Relaxed structures: ZnSiAs2

The amount of Ti in ZnSiAs2 was varied, by putting it in place of one Si atom in cells of 32 and 16 atoms. In each cell the atoms and the lattice relaxed.

ZnSiAs2 (I-42d), relaxed in PBEsol+U (VASP):
{"group": "I-42d", "cell": {"a": 5.583, "c": 10.906}, "sites": [["As", "8d", 0.2408, 0.75, 0.625], ["Si", "4b", 0, 0, 0.5], ["Zn", "4a", 0, 0, 0]]}

Ti substituting for Si in ZnSiAs2 (I-42d), 12.5% Ti, relaxed in HSE06 (VASP):
{"group": "I-4", "cell": {"a": 7.966, "c": 22.02}, "sites": [["As", "8g", 0.0051, 0.2535, 0.6899], ["As", "8g", 0.0062, 0.7583, 0.4377], ["As", "8g", 0.0087, 0.2605, 0.1865], ["As", "8g", 0.0146, 0.7522, 0.9342], ["Si", "2b", 0, 0, 0.5], ["Si", "2c", 0, 0.5, 0.25], ["Si", "2d", 0, 0.5, 0.75], ["Si", "8g", 0.2443, 0.2448, 0.6267], ["Ti", "2a", 0, 0, 0], ["Zn", "4e", 0, 0, 0.2463], ["Zn", "4f", 0, 0.5, 0.5004], ["Zn", "8g", 0.2476, 0.7501, 0.6254]]}

Ti substituting for Si in ZnSiAs2 (I-42d), 12.5% Ti, relaxed in PBEsol (GPAW):
{"group": "I-4", "cell": {"a": 7.923, "c": 21.993}, "sites": [["As", "8g", 0.0021, 0.2504, 0.69], ["As", "8g", 0.0031, 0.7553, 0.4378], ["As", "8g", 0.006, 0.258, 0.1862], ["As", "8g", 0.0123, 0.7506, 0.9345], ["Si", "2b", 0, 0, 0.5], ["Si", "2c", 0, 0.5, 0.25], ["Si", "2d", 0, 0.5, 0.75], ["Si", "8g", 0.2439, 0.2445, 0.6266], ["Ti", "2a", 0, 0, 0], ["Zn", "4e", 0, 0, 0.2459], ["Zn", "4f", 0, 0.5, 0.5008], ["Zn", "8g", 0.2472, 0.7494, 0.6252]]}

Ti substituting for Si in ZnSiAs2 (I-42d), 12.5% Ti, relaxed in r2SCAN (VASP):
{"group": "I-4", "cell": {"a": 7.944, "c": 22.013}, "sites": [["As", "8g", 0.004, 0.252, 0.69], ["As", "8g", 0.0047, 0.7568, 0.4377], ["As", "8g", 0.0077, 0.2592, 0.1864], ["As", "8g", 0.0126, 0.7507, 0.934], ["Si", "2b", 0, 0, 0.5], ["Si", "2c", 0, 0.5, 0.25], ["Si", "2d", 0, 0.5, 0.75], ["Si", "8g", 0.2441, 0.245, 0.6266], ["Ti", "2a", 0, 0, 0], ["Zn", "4e", 0, 0, 0.2461], ["Zn", "4f", 0, 0.5, 0.5008], ["Zn", "8g", 0.2475, 0.7503, 0.6257]]}

Ti substituting for Si in ZnSiAs2 (I-42d), 12.5% Ti, relaxed in PBEsol+U (VASP):
{"group": "I-4", "cell": {"a": 7.91, "c": 21.936}, "sites": [["As", "8g", 0.0017, 0.2501, 0.69], ["As", "8g", 0.0026, 0.755, 0.4378], ["As", "8g", 0.0056, 0.2575, 0.1862], ["As", "8g", 0.012, 0.7501, 0.9346], ["Si", "2b", 0, 0, 0.5], ["Si", "2c", 0, 0.5, 0.25], ["Si", "2d", 0, 0.5, 0.75], ["Si", "8g", 0.2439, 0.2444, 0.6266], ["Ti", "2a", 0, 0, 0], ["Zn", "4e", 0, 0, 0.246], ["Zn", "4f", 0, 0.5, 0.5007], ["Zn", "8g", 0.2472, 0.7491, 0.6252]]}

Ti substituting for Si in ZnSiAs2 (I-42d), 25% Ti, relaxed in HSE06 (VASP):
16
Lattice="-2.8214 2.8177 5.5497 2.8214 -2.8177 5.5497 5.648 5.6406 0" pbc="T T T"
Ti 2.823 0.001 2.791
Zn 0.001 2.819 2.777
As 4.218 4.283 4.132
As 1.331 1.305 4.231
Zn -2.811 2.817 5.545
Zn 2.813 2.821 5.545
Si 5.588 5.595 5.551
Si 0.063 5.684 5.551
As -1.343 1.355 6.907
As 4.325 1.414 6.932
As 6.968 4.229 6.932
As 1.346 4.283 6.907
Si 5.647 2.822 8.315
Zn 2.825 5.639 8.315
As 4.254 4.178 9.681
As 1.493 1.515 9.781

Ti substituting for Si in ZnSiAs2 (I-42d), 25% Ti, relaxed in PBEsol (GPAW):
16
Lattice="-2.8042 2.7996 5.5427 2.8042 -2.7996 5.5427 5.6158 5.6066 0" pbc="T T T"
Ti 2.806 0.002 2.798
Zn 0.002 2.801 2.779
As 4.191 4.222 4.124
As 1.324 1.323 4.222
Zn -2.786 2.798 5.538
Zn 2.789 2.805 5.538
Si 5.553 5.56 5.545
Si 0.067 5.65 5.545
As -1.356 1.356 6.906
As 4.265 1.404 6.922
As 1.36 4.247 6.906
As 6.963 4.206 6.922
Si 5.614 2.805 8.3
Zn 2.81 5.605 8.295
As 4.233 4.188 9.666
As 1.484 1.481 9.765

Ti substituting for Si in ZnSiAs2 (I-42d), 25% Ti, relaxed in r2SCAN (VASP):
16
Lattice="-2.8126 2.8097 5.5511 2.8126 -2.8097 5.5511 5.6326 5.6267 0" pbc="T T T"
Ti 2.814 0.002 2.795
Zn 0.002 2.812 2.784
As 4.208 4.258 4.13
As 1.328 1.322 4.235
Zn -2.8 2.803 5.547
Zn 2.804 2.82 5.547
Si 5.572 5.585 5.552
Si 0.064 5.665 5.552
As 4.296 1.41 6.932
As 6.966 4.221 6.932
As 1.36 4.273 6.909
As 4.276 6.977 6.909
Si 5.631 2.815 8.313
Zn 2.818 5.625 8.315
As 4.241 4.182 9.682
As 1.488 1.492 9.786

Ti substituting for Si in ZnSiAs2 (I-42d), 25% Ti, relaxed in PBEsol+U (VASP):
16
Lattice="-2.7994 2.7949 5.5288 2.7994 -2.7949 5.5288 5.6052 5.5962 0" pbc="T T T"
Ti 2.801 0.002 2.791
Zn 0.002 2.797 2.772
As 4.183 4.21 4.113
As 1.322 1.325 4.211
Zn -2.779 2.792 5.525
Zn 2.782 2.801 5.525
Si 5.543 5.548 5.531
Si 0.065 5.641 5.531
As 4.253 1.402 6.904
As 1.361 4.24 6.889
As 6.955 4.197 6.904
As 4.247 6.949 6.889
Si 5.604 2.8 8.28
Zn 2.804 5.595 8.274
As 4.225 4.185 9.642
As 1.481 1.473 9.74
